Relaxed structures: AgTlTeO3

Shear strain was applied to AgTlTeO3 between [100] and [010]. The strain is the decrease of the right angle between them, in hundredths of a radian. Indices refer to the conventional cell of the ordered crystal (Iba2). Only the atoms relaxed in the strained cells.

AgTlTeO3 (Iba2), relaxed in rev-vdW-DF2 (VASP):
{"group": "Iba2", "cell": {"a": 11.153, "b": 15.015, "c": 5.084}, "sites": [["Ag", "8c", 0.117, 0.2576, 0.0075], ["O", "8c", 0.1077, 0.2289, 0.485], ["O", "8c", 0.1448, 0.1018, 0.8914], ["O", "8c", 0.199, 0.3977, 0.9481], ["Te", "8c", 0.1323, 0.1037, 0.5158], ["Tl", "8c", 0.1177, 0.408, 0.4776]]}

AgTlTeO3 (Iba2), +1.12% shear strain between [100] and [010], relaxed in rev-vdW-DF2 (VASP):
{"group": "C2", "cell": {"a": 18.604, "b": 5.084, "c": 11.153, "beta": 126.19}, "sites": [["Ag", "4c", 0.2417, 0.5074, 0.6259], ["Ag", "4c", 0.2432, 0.0075, 0.8614], ["O", "4c", 0.101, 0.3915, 0.9564], ["O", "4c", 0.1021, 0.9478, 0.8017], ["O", "4c", 0.1024, 0.8913, 0.2474], ["O", "4c", 0.1025, 0.4484, 0.4039], ["O", "4c", 0.228, 0.9852, 0.1195], ["O", "4c", 0.2298, 0.4852, 0.3366], ["Te", "4c", 0.1028, 0.0159, 0.9711], ["Te", "4c", 0.1045, 0.5156, 0.2372], ["Tl", "4c", 0.0913, 0.9776, 0.4737], ["Tl", "4c", 0.0927, 0.4775, 0.7106]]}

AgTlTeO3 (Iba2), +2.25% shear strain between [100] and [010], relaxed in rev-vdW-DF2 (VASP):
{"group": "C2", "cell": {"a": 18.503, "b": 5.084, "c": 11.154, "beta": 125.77}, "sites": [["Ag", "4c", 0.2411, 0.5074, 0.6265], ["Ag", "4c", 0.244, 0.0079, 0.8634], ["O", "4c", 0.1003, 0.3915, 0.9556], ["O", "4c", 0.1019, 0.9472, 0.8019], ["O", "4c", 0.1028, 0.4486, 0.4047], ["O", "4c", 0.1031, 0.8911, 0.2483], ["O", "4c", 0.2271, 0.9854, 0.1178], ["O", "4c", 0.2307, 0.4853, 0.3368], ["Te", "4c", 0.1021, 0.0159, 0.9706], ["Te", "4c", 0.1053, 0.5155, 0.2385], ["Tl", "4c", 0.0906, 0.9776, 0.4732], ["Tl", "4c", 0.0933, 0.4774, 0.7114]]}

AgTlTeO3 (Iba2), +3.38% shear strain between [100] and [010], relaxed in rev-vdW-DF2 (VASP):
{"group": "C2", "cell": {"a": 18.402, "b": 5.084, "c": 11.155, "beta": 125.35}, "sites": [["Ag", "4c", 0.2406, 0.5075, 0.627], ["Ag", "4c", 0.2448, 0.0078, 0.8656], ["O", "4c", 0.0994, 0.3915, 0.9553], ["O", "4c", 0.1016, 0.9472, 0.802], ["O", "4c", 0.1031, 0.4491, 0.4055], ["O", "4c", 0.1036, 0.8909, 0.2487], ["O", "4c", 0.2262, 0.9855, 0.1159], ["O", "4c", 0.2317, 0.4854, 0.3368], ["Te", "4c", 0.1012, 0.0158, 0.9702], ["Te", "4c", 0.1062, 0.5151, 0.2396], ["Tl", "4c", 0.0898, 0.9776, 0.4726], ["Tl", "4c", 0.0942, 0.4774, 0.7126]]}
